Ca2Pd2Cu (Immm)

Ca2Pd2Cu was modelled from Ca2Pd2Ag (Immm) by replacing Ag by Cu.

How was it computed?
Our DFT code relaxed the cell in r2SCAN, with our DFT code's soft PAW datasets, plane waves to 500 eV, Gaussian smearing of 0.1 eV. A copy was also relaxed with PBEsol (our DFT code).

Computing times, on virtual CPUs of a shared AMD EPYC server
Method | k-points | One run
r2SCAN (our DFT code) | 10×10×10 | 69 s on 1 CPU
PBEsol (our DFT code) | 10×10×10 | 38 s on 1 CPU
SCAN+rVV10 (VASP) | 10×10×10 | not given
r2SCAN+rVV10 (VASP) | 10×10×10 | not given
HSE06 (our DFT code) | 8×8×8 | 52 s on 6 CPUs
One run is the wall time to compute the 5-atom cell from scratch, at fixed geometry with those k-points, plus any analysis of its bands, orbitals and charges, which differs between methods.

The plasma energy is the unscreened one, from the bands' slopes on the Fermi surface, which was sampled on a fine grid of its own, and not on the k-mesh. It is not the plasmon's energy, which is shifted by transitions between bands. Among metals that have been measured, Drude fits to optical data mostly come within 10% of such values for simple and noble metals. They are up to about 40% lower for transition metals and their compounds, and lower still for strongly correlated ones. The mean over directions is a root mean square. The resistivity is only the part that phonons cause in a perfect, ordered crystal, by the Boltzmann equation with harmonic phonons and no thermal expansion. In tests, half of 74 compounds measured 1.1 to 2 times r2SCAN's value, or 1.2 to 2.1 times PBEsol's, in part from their defects. A quarter measured more, carbides often several times as much, and a few about a third less than was computed. The mean over directions is the inverse of the mean conductivity, and is near a polycrystal's value.

Where are the atoms?
data_Ca2Pd2Cu
_symmetry_space_group_name_H-M 'Immm'
_symmetry_Int_Tables_number 71
_cell_length_a 4.267
_cell_length_b 5.608
_cell_length_c 8.583
_cell_angle_alpha 90
_cell_angle_beta 90
_cell_angle_gamma 90
loop_
_atom_site_label
_atom_site_fract_x
_atom_site_fract_y
_atom_site_fract_z
Ca1 0 0 0.3018
Pd1 0 0.254 0
Cu1 0.5 0 0

What does the calculation predict?
Property | r2SCAN | PBEsol
Formation energy (eV/atom) | −0.578 | −0.536
Volume per atom (Å³) | 20.54 | 20.04
Resistivity from phonons at 300 K (mean over directions), in μΩ cm | 7.89 | 7.54
Drude plasma energy (mean over directions), in eV | 4.73 | 4.67

It has no band gap in r2SCAN. It has none in HSE06 either.

What is known of its stability?
At 0 K, r2SCAN finds no imaginary vibration in a supercell of 320 atoms.